Relaxed structures: SnGeO4

Shear strain was applied to SnGeO4 between [100] and [001]. The strain is the decrease of the right angle between them, in hundredths of a radian. Indices refer to the conventional cell of the ordered crystal (Cmmm). On the tetragonal axes of the simpler crystal in which Ge and Sn aren't told apart, [001] is of the type <001> and [100] is of the type <110>. Only the atoms relaxed in the strained cells.

SnGeO4 (Cmmm), +0.75% shear strain between [100] and [001], relaxed in PBEsol (Quantum ESPRESSO):
{"group": "C2/m", "cell": {"a": 6.451, "b": 6.561, "c": 3.058, "beta": 90.43}, "sites": [["Ge", "2d", 0, 0.5, 0.5], ["O", "4g", 0, 0.3169, 0], ["O", "4i", 0.208, 0, 0.5013], ["Sn", "2a", 0, 0, 0]]}

SnGeO4 (Cmmm), +1.5% shear strain between [100] and [001], relaxed in PBEsol (Quantum ESPRESSO):
{"group": "C2/m", "cell": {"a": 6.451, "b": 6.561, "c": 3.058, "beta": 90.86}, "sites": [["Ge", "2d", 0, 0.5, 0.5], ["O", "4g", 0, 0.3169, 0], ["O", "4i", 0.208, 0, 0.5025], ["Sn", "2a", 0, 0, 0]]}

SnGeO4 (Cmmm), +2.25% shear strain between [100] and [001], relaxed in PBEsol (Quantum ESPRESSO):
{"group": "C2/m", "cell": {"a": 6.452, "b": 6.561, "c": 3.058, "beta": 91.29}, "sites": [["Ge", "2d", 0, 0.5, 0.5], ["O", "4g", 0, 0.3169, 0], ["O", "4i", 0.208, 0, 0.5038], ["Sn", "2a", 0, 0, 0]]}
